Na4Se5S (Cm)

This crystal was built from Cs2Te3 (Cmc21) by replacing Te by S, then replacing Cs by Na, then replacing 83.3% of the S by Se in an ordered pattern.

Structure relaxed by r2SCAN in the program VASP. Also run on that structure: the hybrid HSE03 (VASP). Relaxed separately: PBEsol (GPAW).

Computing times, on virtual CPUs of a shared server
Method | k-points | One run
r2SCAN (VASP) | 5×5×4 | not given
r2SCAN (GPAW) | 5×5×4 | 5.3 min on 8 CPUs
PBEsol (GPAW) | 5×5×4 | 76 s on 2 CPUs
r2SCAN+rVV10 (VASP) | 5×5×4 | not given
HSE03 (VASP) | 3×3×2 | not given
One run is the wall time to compute the 10-atom cell from scratch, at fixed geometry with those k-points, plus any analysis of its bands, orbitals and charges, which differs between methods.

The HSE03 k-mesh misses a band edge, which was reached by a step of 0.18 eV along the r2SCAN bands. The formation energy's elemental references include the S8 molecule.

Monoclinic, Cm (No. 8), with a = 9.472 Å, b = 7.307 Å, c = 7.024 Å, β = 90.6°
Se 2a (0.197, 0, 0.204), 4b (0.148, 0.253, 0.997), 4b (0.352, 0.252, 0.500)
S 2a (0.805, 0, 0.680)
Na 2a (0.893, 0, 0.102), 2a (0.104, 0, 0.632), 2a (0.403, 0, 0.858), 2a (0.599, 0, 0.352)

Band gap (eV): r2SCAN gives 0.92, HSE03 gives 1.27, PBEsol gives 0.55
Formation energy (eV/atom): r2SCAN gives −0.776, PBEsol gives −0.643
Volume per atom (Å³): r2SCAN gives 24.31, PBEsol gives 23.43
Harmonic-mean hole mass (m_e): r2SCAN gives 1.24, PBEsol gives 0.41

In r2SCAN the gap is indirect; the valence edge is mainly Se p.

At 0 K, the machine-learned potential PET-OMat-S+D3(BJ) finds no imaginary vibration in a supercell of 80 atoms. Its r2SCAN energy of mixing from Na2S3 and Na2Se3 in the Cmc21 structure is +15 meV/atom.